Trigonal Pb2MgSnTe4 from first principles

This crystal was built from Pb2CdSnTe4 (R3m; itself made from PbTe by substitution) by replacing Cd by Mg.

Method
Structure relaxed by PBEsol in the program VASP. Also run on that structure: the hybrid HSE06 (VASP). Relaxed separately: the machine-learned potential PET-OMAD-S.

Computing times, on virtual CPUs of a shared Intel Xeon server
Method | k-points | One run
PBEsol (VASP) | 9×9×9 | 3.6 min on 4 CPUs
HSE06 (VASP) | 8×8×8 | 85 min on 16 CPUs
PET-OMAD-S | n/a | under 1 s on 1 CPU
One run is the wall time to compute the 8-atom cell from scratch, at fixed geometry with those k-points, plus any analysis of its bands, orbitals and charges, which differs between methods. HSE06 (VASP) takes its exact exchange from every second k-point along each axis.

Spin-orbit coupling is left out of the properties listed below, though the crystal holds Pb and Te.

Properties
Band gap (eV): PBEsol gives 0.30, HSE06 gives 0.62
Formation energy (eV/atom): PBEsol gives −0.450, PET-OMAD-S gives −0.454
Volume per atom (Å³): PBEsol gives 31.00, PET-OMAD-S gives 30.94
Bulk modulus (GPa): PET-OMAD-S gives 42
Harmonic-mean electron mass (m_e): PBEsol gives 0.151
Harmonic-mean hole mass (m_e): PBEsol gives 0.12

In PBEsol the gap is indirect; the valence edge is mainly Te p; the conduction edge is mainly Pb p and Sn p.

Stability
At 0 K, PET-OMAD-S finds no imaginary vibration in a supercell of 32 atoms.

Structure
data_Pb2MgSnTe4
_symmetry_space_group_name_H-M 'R3m'
_symmetry_Int_Tables_number 160
_cell_length_a 4.444
_cell_length_b 4.444
_cell_length_c 43.51
_cell_angle_alpha 90
_cell_angle_beta 90
_cell_angle_gamma 120
loop_
_atom_site_label
_atom_site_fract_x
_atom_site_fract_y
_atom_site_fract_z
Mg1 0 0 0.6242
Sn1 0 0 0.8782
Te1 0 0 0.9931
Te2 0 0 0.7487
Te3 0 0 0.5036
Te4 0 0 0.254
Pb1 0 0 0.3719
Pb2 0 0 0.1263

Mg has 6 Te at 2.99 to 3.03 Å; Sn has 6 Te at 3.13 to 3.16 Å.